Relaxed structures: GaAlPAs

One point defect at a time was put into GaAlPAs: Ga vacancy; As vacancy; Ga-on-As antisite. The perfect cell has 32 atoms. Its lattice was held, and the atoms relaxed.

A neutral Ga vacancy in GaAlPAs (Pmm2), 32-atom cell, spin-polarized, relaxed in r2SCAN (VASP):
{"group": "Fmm2", "cell": {"a": 15.747, "b": 15.748, "c": 11.123}, "sites": [["Al", "16e", 0.1226, 0.1236, 0.2523], ["Al", "16e", 0.1246, 0.1249, 0.7572], ["As", "8c", 0, 0.1154, 0.1177], ["As", "8c", 0, 0.1265, 0.6266], ["As", "16e", 0.2498, 0.1247, 0.1262], ["Ga", "4a", 0, 0, 0.497], ["Ga", "8b", 0.25, 0.25, 0.496], ["Ga", "8c", 0, 0.2459, 0.9969], ["Ga", "8d", 0.2495, 0, 0.4957], ["P", "8d", 0.124, 0, 0.3753], ["P", "8d", 0.1284, 0, 0.8748], ["P", "16e", 0.1244, 0.2491, 0.3746]]}

A neutral Ga vacancy in GaAlPAs (Pmm2), 32-atom cell, spin-polarized, relaxed in PBEsol (VASP):
{"group": "Fmm2", "cell": {"a": 15.733, "b": 15.743, "c": 11.115}, "sites": [["Al", "16e", 0.1215, 0.1234, 0.2517], ["Al", "16e", 0.1247, 0.1237, 0.7585], ["As", "8c", 0, 0.1099, 0.1127], ["As", "8c", 0, 0.1273, 0.6266], ["As", "16e", 0.2496, 0.1245, 0.126], ["Ga", "4a", 0, 0, 0.4973], ["Ga", "8b", 0.25, 0.25, 0.4955], ["Ga", "8c", 0, 0.2442, 0.9971], ["Ga", "8d", 0.2494, 0, 0.9946], ["P", "8d", 0.1241, 0, 0.3757], ["P", "8d", 0.1242, 0, 0.88], ["P", "16e", 0.1242, 0.2492, 0.3745]]}

A neutral As vacancy in GaAlPAs (Pmm2), 32-atom cell, spin-polarized, relaxed in r2SCAN (VASP):
{"group": "Fmm2", "cell": {"a": 15.747, "b": 15.748, "c": 11.123}, "sites": [["Al", "8d", 0.098, 0, 0.8814], ["Al", "8d", 0.1318, 0, 0.3741], ["Al", "16e", 0.1245, 0.2476, 0.8801], ["As", "4a", 0, 0, 0.2514], ["As", "8b", 0.25, 0.25, 0.2498], ["As", "8c", 0, 0.239, 0.7498], ["As", "8d", 0.2346, 0, 0.7545], ["Ga", "8c", 0, 0.1108, 0.615], ["Ga", "8c", 0, 0.1301, 0.1248], ["Ga", "16e", 0.2487, 0.1229, 0.6215], ["P", "16e", 0.1237, 0.124, 0.0026], ["P", "16e", 0.126, 0.1239, 0.4958]]}
